Sm2ZnSi (P4/mmm)

This crystal was modelled from La2ZnSi (P4/mmm) by replacing La by Sm.

Method
PBEsol: plane-wave DFT (VASP), gave the structure
HSE06: hybrid DFT (our DFT code), relaxed for itself

Computing times, on virtual CPUs of a shared Intel Xeon server
Method | k-points | One run
PBEsol (VASP) | 7×7×9 | not given
r2SCAN (our DFT code) | 7×7×9 | 40 s on 8 CPUs
HSE06 (our DFT code) | 6×6×7 | 9.3 min on 16 CPUs
One run is the wall time to compute the 4-atom cell from scratch, at fixed geometry with those k-points, plus any analysis of its bands, orbitals and charges, which differs between methods.

In a related crystal, the density of states at E_F still moved on a denser k-mesh. PBEsol: Without U the 4f levels lie too near the Fermi level. HSE06: An open 4f shell can settle in one of several states, which need not be the lowest. HSE06 tends to make a metal's bands too wide and its moments too large, so a GGA is often nearer to measurement. The density of states is a broadened average over interpolated bands, and can be 20% or more from the value at the Fermi level itself. The spins were started parallel, and another order may lie lower.

Structure
The crystal is tetragonal (P4/mmm). Its primitive cell in JSON:
{"lattice_angstrom": [[4.9905, 0.0, 0.0], [0.0, 4.9905, 0.0], [0.0, 0.0, 3.6659]], "species": ["Si", "Zn", "Sm", "Sm"], "fractional": [[0.5, 0.5, 0.0], [0.0, 0.0, 0.0], [0.0, 0.5, 0.5], [0.5, 0.0, 0.5]]}

Stability
At 0 K, the machine-learned potential SevenNet-0 finds it unstable, with imaginary vibration in a supercell of 64 atoms (down to 33i cm⁻¹).

Properties
Property | Method and value
Formation energy (eV/atom) | PBEsol gives −0.418
Spin moment per atom (μB) | PBEsol gives 2.91, HSE06 gives 3.06
Volume per atom (Å³) | PBEsol gives 22.83, HSE06 gives 26.47
Density of states at E_F (states/eV per atom) | PBEsol gives 4.16, HSE06 gives 0.77

It has no band gap in PBEsol, and the states at the Fermi level are mainly Sm f. It has none in HSE06 either. All-electron LDA in the program FLEUR disagrees on the density of states at E_F, giving 5.46 states/eV per atom.